Computed properties of Rb2Li2PbO4 (C2/m)

The starting structure is a calculated one from the Alexandria database (agm004557595).

Method
We optimised the atoms and lattice with plane-wave r2SCAN in our DFT code, keeping the symmetry. We then ran the hybrid HSE06 (our DFT code) on the result. For comparison we relaxed it with PBEsol (our DFT code) and the machine-learned potential MACE-MPA-0.

Computing times, on virtual CPUs of a shared AMD EPYC server
Method | k-points | One run
r2SCAN (our DFT code) | 8×8×4 | 76 s on 1 CPU
PBEsol (our DFT code) | 8×8×4 | 49 s on 1 CPU
SCAN (VASP) | 8×8×4 | not given
TASK (VASP) | 8×8×4 | not given
DD-RSH-CAM (VASP) | 4×4×3 | not given
HSE06 (our DFT code) | 4×4×3 | 47 s on 1 CPU
MACE-MPA-0 | n/a | under 1 s on 1 CPU
One run is the wall time to compute the 9-atom cell from scratch, at fixed geometry with those k-points, plus any analysis of its bands, orbitals and charges, which differs between methods. One run of DD-RSH-CAM (VASP) leaves out the run for its permittivity.

Spin-orbit coupling is left out of the properties listed below, though the crystal holds Pb.

Structure
The crystal is monoclinic (C2/m). Its primitive cell in extended XYZ format, in Å:
9
Lattice="0 -3.4308 0 -6.1668 1.7154 -0.0134 2.1518 0 -6.1371" pbc="T T T"
Li -0.11 -1.715 -6.073
Li -3.905 0 -0.078
O -1.985 -1.715 -5.355
O -2.03 0 -0.795
O 1.444 -1.715 -4.834
O -5.459 0 -1.317
Rb -3.495 -1.715 -2.702
Rb -0.52 0 -3.449
Pb 0 0 0

Properties
Property | Method and value
Band gap (eV) | r2SCAN gives 2.08, HSE06 gives 3.02, PBEsol gives 1.57
Formation energy (eV/atom) | r2SCAN gives −1.578, PBEsol gives −1.469, MACE-MPA-0 gives −1.530
Volume per atom (Å³) | r2SCAN gives 14.44, PBEsol gives 14.30, MACE-MPA-0 gives 15.21
Mean static permittivity | r2SCAN gives 11.0, PBEsol gives 12.1
Bulk modulus (GPa) | PBEsol gives 62, MACE-MPA-0 gives 57
Harmonic-mean electron mass (m_e) | r2SCAN gives 0.465, PBEsol gives 0.413

In r2SCAN the gap is indirect; the valence edge is mainly O p. The hybrid DD-RSH-CAM in the program VASP disagrees on the band gap, giving 4.33 eV. TASK in the program VASP disagrees on the harmonic-mean electron mass, giving 0.665 m_e.

Stability
At 0 K, r2SCAN finds no imaginary vibration at the zone centre.